Relaxed structures: InP

The amount of Sn in InP was varied, by putting it in place of one In atom in cells of 54, 32 and 16 atoms. In each cell the atoms and the lattice relaxed.

Sn substituting for In in InP (F-43m), 3.7% Sn, relaxed in PBE (VASP):
{"group": "F-43m", "cell": {"a": 17.915}, "sites": [["In", "16e", 0.1666, 0.1666, 0.6666], ["In", "16e", 0.1668, 0.1668, 0.3332], ["In", "24f", 0, 0, 0.3336], ["In", "48h", 0.0009, 0.1673, 0.1673], ["P", "4c", 0.25, 0.25, 0.25], ["P", "16e", 0.0833, 0.0833, 0.5833], ["P", "16e", 0.0838, 0.0838, 0.9162], ["P", "24g", 0.0835, 0.25, 0.75], ["P", "48h", 0.0833, 0.0833, 0.2503], ["Sn", "4a", 0, 0, 0]]}

Sn substituting for In in InP (F-43m), 6.25% Sn, relaxed in PBE (VASP):
{"group": "I-43m", "cell": {"a": 11.957}, "sites": [["In", "6b", 0, 0, 0.5], ["In", "24g", 0.0012, 0.2509, 0.2509], ["P", "8c", 0.1267, 0.1267, 0.8733], ["P", "24g", 0.1248, 0.3751, 0.6249], ["Sn", "2a", 0, 0, 0]]}

Sn substituting for In in InP (F-43m), 12.5% Sn, relaxed in PBE (VASP):
{"group": "F-43m", "cell": {"a": 11.996}, "sites": [["In", "4b", 0, 0, 0.5], ["In", "24g", 0.0022, 0.25, 0.25], ["P", "16e", 0.1247, 0.1247, 0.3753], ["P", "16e", 0.1261, 0.1261, 0.8739], ["Sn", "4a", 0, 0, 0]]}

Sn substituting for In in InP (F-43m), 12.5% Sn, relaxed in r2SCAN (GPAW):
{"group": "F-43m", "cell": {"a": 11.871}, "sites": [["In", "4b", 0, 0, 0.5], ["In", "24g", 0.0016, 0.25, 0.25], ["P", "16e", 0.1248, 0.1248, 0.3752], ["P", "16e", 0.1262, 0.1262, 0.8738], ["Sn", "4a", 0, 0, 0]]}
